Magnetic moments of La3VIn4 (Cmcm)

The starting structure is that of Tb3In5 (Cmcm), with the In on one of its sites replaced by V, and Tb replaced by La.

Method
VASP relaxed the atoms and the lattice in PBE, with PBE PAW potentials (V_pv, In_d, La), a 520 eV cutoff, Gaussian smearing of 0.1 eV and 4×4×3 k-points along the computed cell's own vectors. The spins are collinear and spin–orbit coupling is left out, so no moment has an orbital part. An atom's moment is the part within a sphere round it, so the atoms' moments needn't add up to the cell's. In a test, such moments on V to Ni lay typically 0.2 to 0.4 μB from measured ordered moments. In a test, a search of spin orders like the one below ended with antiparallel spins for three in four known antiferromagnets, and with parallel ones for seven in eight ferromagnets.

Computing times, on virtual CPUs of a shared Intel Xeon server
Method | k-points | Work | Runs | Total CPU time
PBE (VASP) | 4×4×3 | 1 cell of 16 atoms, relaxed | 4 | 4.4 h
A total includes any relaxation, mostly from another method's geometry, and further runs for band edges, spin states, other properties or references, whose cells and meshes can differ.

The PBE formation energy is against the pure elements, each relaxed by the same method, and has no fitted corrections. In a test on known compounds, such values lay typically 0.05 eV per atom from measured enthalpies, and over 0.18 in one case of ten. It doesn't show whether the crystal is stable against other compounds.

Structure
The crystal is orthorhombic (Cmcm). Its 16-atom cell in extended XYZ format, in Å:
16
Lattice="5.1567 -4.0966 0 5.1567 4.0966 0 0 0 10.9253" pbc="T T T"
V 5.157 -3.808 2.731
V 5.157 3.808 8.194
In 5.157 -1.48 0.559
In 5.157 1.48 10.366
In 5.157 -1.48 4.904
In 5.157 1.48 6.022
In 3.027 -1.66 2.731
In 3.027 1.66 8.194
In 7.286 1.66 8.194
In 7.286 -1.66 2.731
La 5.157 1.219 2.731
La 5.157 -1.219 8.194
La 8.302 0 5.463
La 8.302 0 0
La 2.012 0 5.463
La 2.012 0 0

Spin moments in μB, in the same order of atoms:
PBE: 2.66 2.66 −0.01 −0.01 −0.01 −0.01 −0.01 −0.01 −0.01 −0.01 0.09 0.09 0.09 0.09 0.09 0.09

Results
Property | Method and value
Net spin moment of the 16-atom cell | PBE gives 7.63 μB
Formation energy | PBE gives −0.271 eV/atom
Volume | PBE gives 28.85 Å³ per atom

In PBE the state given has parallel spins, and no gap or one of under 0.1 eV. Its spins started with sizes of 2.5 μB on V. The crystal was first relaxed from a start with parallel spins, and one other pattern of signs was then tried at that geometry. The first state is the one given. The other had antiparallel spins that cancel, and lay within 1 meV per atom of V of it, above or below. So small a difference leaves the true order open. The relaxation kept the symmetry of the atoms and their starting spins. Any distortions of under 0.02 Å were then averaged out.